Computed properties of PdPt3Hg2Te6 (P-3m1)

PdPt3Hg2Te6 was derived from Pt2HgSe3 (P-3m1) by replacing Se by Te, then replacing 25% of the Pt by Pd in an ordered pattern.

How was it computed?
We optimised the atoms and lattice with plane-wave PBEsol in Quantum ESPRESSO, keeping the symmetry. For comparison we relaxed it with the machine-learned potential PET-OMat-S and r2SCAN (VASP).

Computing times, on virtual CPUs of a shared server
Method | k-points | One run
PBEsol (Quantum ESPRESSO) | 5×5×6 | 2.4 min on 8 CPUs
r2SCAN (VASP) | 5×5×6 | not given
PET-OMat-S | n/a | under 1 s on 1 CPU
One run is the wall time to compute the 12-atom cell from scratch, at fixed geometry with those k-points, plus any analysis of its bands, orbitals and charges, which differs between methods.

The density of states is a broadened average over interpolated bands, and can be 20% or more from the value at the Fermi level itself.

Where are the atoms?
data_PdPt3Hg2Te6
_symmetry_space_group_name_H-M 'P-3m1'
_symmetry_Int_Tables_number 164
_cell_length_a 7.909
_cell_length_b 7.909
_cell_length_c 5.337
_cell_angle_alpha 90
_cell_angle_beta 90
_cell_angle_gamma 120
loop_
_atom_site_label
_atom_site_fract_x
_atom_site_fract_y
_atom_site_fract_z
Te1 0.172 0.3441 0.256
Pd1 0 0 0
Pt1 0 0.5 0
Hg1 0.6667 0.3333 0.3157

What does the calculation predict?
Method | Formation energy (eV/atom) | Volume per atom (Å³) | Bulk modulus (GPa) | Density of states within 0.4 eV of E_F (states/eV per atom)
PBEsol | −0.299 | 24.09 | n/a | 0.28
PET-OMat-S | −0.365 | 25.51 | 52 | n/a
r2SCAN | n/a | 25.32 | n/a | 0.25

It has no band gap in PBEsol. In VASP, PBEsol gives a formation energy of −0.344 eV/atom.

What is known of its stability?
At 0 K, PET-OMat-S finds no imaginary vibration in a supercell of 24 atoms. Its PBEsol energy of mixing from Pt2HgTe3 and Pd2HgTe3 in the P-3m1 structure is +4 meV/atom.